Monoclinic MgCdHgCuO4 from first principles

MgCdHgCuO4 was modelled from MgCd2ZnO4 (Cm; itself made from ZnO by substitution) by replacing 50% of the Cd by Hg in an ordered pattern, then replacing Zn by Cu.

Method
r2SCAN: meta-GGA DFT (our DFT code), gave the structure
PBEsol: plane-wave DFT (our DFT code), relaxed for itself
PET-OMat-S: machine-learned potential, relaxed for itself

Computing times, on virtual CPUs of a shared AMD EPYC server
Method | k-points | One run
r2SCAN (our DFT code) | 12×12×6 | 2.4 min on 4 CPUs
r2SCAN (VASP) | 12×12×6 | not given
PBEsol (our DFT code) | 12×12×6 | 2.8 min on 2 CPUs
r2SCAN (our DFT code, second run) | 12×12×6 | 2.3 min on 2 CPUs
HSE06 (our DFT code) | 11×11×6 | 2.2 min on 16 CPUs
PET-OMat-S | n/a | under 1 s on 1 CPU
PBEsol+DMFT (w2dynamics) | 10×6×10 | not given
One run is the wall time to compute the 8-atom cell from scratch, at fixed geometry with those k-points, plus any analysis of its bands, orbitals and charges, which differs between methods. DMFT's k-points and times are for primitive cells, which can have fewer atoms, and one run covers its bands and all the iterations of its loop.

The cell's proportions changed by 32% as it relaxed. r2SCAN tends to overstate a metal's moments. r2SCAN often misses the gap of magnetic compounds like this one. Bulk MgCdHgCuO4 was computed with parallel spins. At its relaxed geometry under PBEsol, the lower of two antiparallel starts ends within 15 meV per magnetic atom, so the true order is left open.

Structure
The crystal is monoclinic (Cm). Its primitive cell in extended XYZ format, in Å:
8
Lattice="5.7257 -1.8139 -0.595 5.7257 1.8139 -0.595 -1.6728 0 5.3245" pbc="T T T"
O 6.108 0 -0.087
O -0.399 0 3.77
O 9.57 0 -0.834
O 2.549 0 1.846
Mg 8.043 0 0.424
Cu -1.627 0 5.244
Hg 4.889 0 1.856
Cd 1.812 0 3.882

Properties
Property | Method and value
Formation energy (eV/atom) | r2SCAN gives −1.181, PBEsol gives −1.043
Spin moment per atom (μB) | r2SCAN gives 0.13, PBEsol gives 0.12
Volume per atom (Å³) | r2SCAN gives 13.37, PBEsol gives 13.29, PET-OMat-S gives 14.11
Bulk modulus (GPa) | PET-OMat-S gives 79

It has no band gap in r2SCAN, and the states at the Fermi level are mainly O p and Cu d. Dynamical mean-field theory (PBEsol+DMFT in w2dynamics; U = 9.4 eV and J = 0.98 eV on Cu d; a static U of 8 eV on O p) describes the paramagnet at 600 K. Such results depend on U and J, and a gap is typically 0.6 eV off. The paramagnet is an insulator, whose gap is set by a wide band with few states. It has a gap of about 1.2 eV and unscreened d moments of up to 0.9 μB.

Stability
At 0 K, PET-OMat-S finds no imaginary vibration in a supercell of 64 atoms.